Relaxed structures: PbWO4

Films of PbWO4 with (001) faces were cut to different thicknesses. Each has the bulk's composition, and bare surfaces. The in-plane lattice was held at the bulk's, and all atoms relaxed.

PbWO4 (I41/a), relaxed in WC (SIESTA):
{"group": "I4_1/a", "origin": 2, "cell": {"a": 5.476, "c": 12.02}, "sites": [["O", "16f", 0.1447, 0.0172, 0.2081], ["Pb", "4b", 0, 0.25, 0.625], ["W", "4a", 0, 0.25, 0.125]]}

The (001) surface of PbWO4 (I41/a), 6.0 Å film, relaxed in PBEsol (VASP):
12
Lattice="5.4646 0 0 0 5.4646 0 0 0 17.9699" pbc="T T F"
O 1.163 1.995 6.831
O 4.302 3.469 6.831
Pb 2.732 0 7.25
W 0 2.732 7.944
O 4.375 1.187 8.447
O 1.089 4.277 8.447
O 1.089 1.545 9.523
O 4.375 3.919 9.523
W 0 0 10.026
Pb 2.732 2.732 10.72
O 4.302 0.737 11.139
O 1.163 4.728 11.139

The (001) surface of PbWO4 (I41/a), 8.9 Å film, relaxed in PBEsol (VASP):
18
Lattice="5.4646 0 0 0 5.4646 0 0 0 20.9469" pbc="T T F"
O 0.859 1.582 6.611
O 4.605 3.883 6.611
Pb 2.732 0 7.589
W 0 2.732 7.638
O 4.169 1.809 8.563
O 1.296 3.655 8.563
O 1.266 0.817 9.478
O 4.199 4.647 9.478
W 0 0 10.473
Pb 2.732 2.732 10.473
O 4.647 1.266 11.469
O 0.817 4.199 11.469
O 1.809 1.296 12.384
O 3.655 4.169 12.384
W 2.732 0 13.308
Pb 0 2.732 13.358
O 3.883 0.859 14.336
O 1.582 4.605 14.336

The (001) surface of PbWO4 (I41/a), 8.9 Å film, relaxed in WC (SIESTA):
18
Lattice="5.4758 0 0 0 5.4758 0 0 0 20.9469" pbc="T T F"
O 0.849 1.582 6.582
O 4.627 3.893 6.582
Pb 2.738 0 7.558
W 0 2.738 7.619
O 4.177 1.821 8.548
O 1.299 3.655 8.548
O 1.267 0.818 9.474
O 4.209 4.658 9.474
W 0 0 10.473
Pb 2.738 2.738 10.473
O 4.658 1.267 11.473
O 0.818 4.209 11.473
O 1.821 1.299 12.399
O 3.655 4.177 12.399
W 2.738 0 13.328
Pb 0 2.738 13.389
O 3.893 0.849 14.365
O 1.582 4.627 14.365

The (001) surface of PbWO4 (I41/a), 11.9 Å film, relaxed in PBEsol (VASP):
24
Lattice="5.4646 0 0 0 5.4646 0 0 0 23.9239" pbc="T T F"
O 0.903 1.648 6.64
O 4.562 3.817 6.64
Pb 2.732 0 7.579
W 0 2.732 7.692
O 4.219 1.726 8.618
O 1.245 3.739 8.618
O 1.341 0.891 9.41
O 4.123 4.574 9.41
W 0 0 10.291
Pb 2.732 2.732 10.487
O 4.726 1.217 11.363
O 0.739 4.247 11.363
O 1.993 1.217 12.561
O 3.471 4.247 12.561
Pb 0 2.732 13.437
W 2.732 0 13.633
O 4.074 0.891 14.513
O 1.391 4.574 14.513
O 1.487 1.726 15.306
O 3.978 3.739 15.306
W 2.732 2.732 16.232
Pb 0 0 16.345
O 3.635 1.648 17.283
O 1.829 3.817 17.283

The (001) surface of PbWO4 (I41/a), 11.9 Å film, relaxed in WC (SIESTA):
24
Lattice="5.4758 0 0 0 5.4758 0 0 0 23.9239" pbc="T T F"
O 0.885 1.639 6.606
O 4.591 3.836 6.606
Pb 2.738 0 7.537
W 0 2.738 7.665
O 4.217 1.748 8.594
O 1.259 3.728 8.594
O 1.333 0.886 9.397
O 4.143 4.589 9.397
W 0 0 10.294
Pb 2.738 2.738 10.477
O 4.733 1.223 11.363
O 0.743 4.253 11.363
O 1.995 1.223 12.561
O 3.481 4.253 12.561
Pb 0 2.738 13.447
W 2.738 0 13.63
O 4.071 0.886 14.527
O 1.405 4.589 14.527
O 1.479 1.748 15.33
O 3.997 3.728 15.33
W 2.738 2.738 16.259
Pb 0 0 16.387
O 3.623 1.639 17.318
O 1.853 3.836 17.318
